Relaxed structures: MgZnO2

In MgZnO2, one Zn atom in 9 (site 1 of 3) was replaced by Al or Mn. All runs used one cell of 36 atoms, in which the atoms and the lattice relaxed.

Al substituting for Zn (site 1 of 3) in MgZnO2 (P3m1), 1 in 9, relaxed in PBE (VASP):
{"group": "P31m", "cell": {"a": 5.709, "c": 15.655}, "sites": [["Al", "1a", 0, 0, 0.9979], ["Mg", "1a", 0, 0, 0.3373], ["Mg", "1a", 0, 0, 0.6659], ["Mg", "2b", "1/3", "2/3", 0.3345], ["Mg", "2b", "1/3", "2/3", 0.6695], ["Mg", "3c", 0, 0.6661, 0.8353], ["O", "1a", 0, 0, 0.2086], ["O", "1a", 0, 0, 0.5392], ["O", "1a", 0, 0, 0.8819], ["O", "2b", "1/3", "2/3", 0.2048], ["O", "2b", "1/3", "2/3", 0.5422], ["O", "2b", "1/3", "2/3", 0.8706], ["O", "3c", 0, 0.6651, 0.3706], ["O", "3c", 0, 0.6702, 0.709], ["O", "3c", 0, 0.6977, 0.0331], ["Zn", "2b", "1/3", "2/3", 0.9994], ["Zn", "3c", 0, 0.6645, 0.4993], ["Zn", "3c", 0, 0.6694, 0.1679]]}

Mn substituting for Zn (site 1 of 3) in MgZnO2 (P3m1), 1 in 9, spin-polarized, relaxed in PBE (VASP):
{"group": "P31m", "cell": {"a": 5.721, "c": 15.674}, "sites": [["Mg", "1a", 0, 0, 0.3355], ["Mg", "1a", 0, 0, 0.6689], ["Mg", "2b", "1/3", "2/3", 0.3368], ["Mg", "2b", "1/3", "2/3", 0.6679], ["Mg", "3c", 0, 0.666, 0.8332], ["Mn", "1a", 0, 0, 0.9996], ["O", "1a", 0, 0, 0.2073], ["O", "1a", 0, 0, 0.5411], ["O", "1a", 0, 0, 0.8677], ["O", "2b", "1/3", "2/3", 0.2091], ["O", "2b", "1/3", "2/3", 0.5402], ["O", "2b", "1/3", "2/3", 0.8693], ["O", "3c", 0, 0.6593, 0.0393], ["O", "3c", 0, 0.6659, 0.7059], ["O", "3c", 0, 0.6673, 0.3719], ["Zn", "2b", "1/3", "2/3", 0.998], ["Zn", "3c", 0, 0.6646, 0.1681], ["Zn", "3c", 0, 0.6674, 0.5001]]}
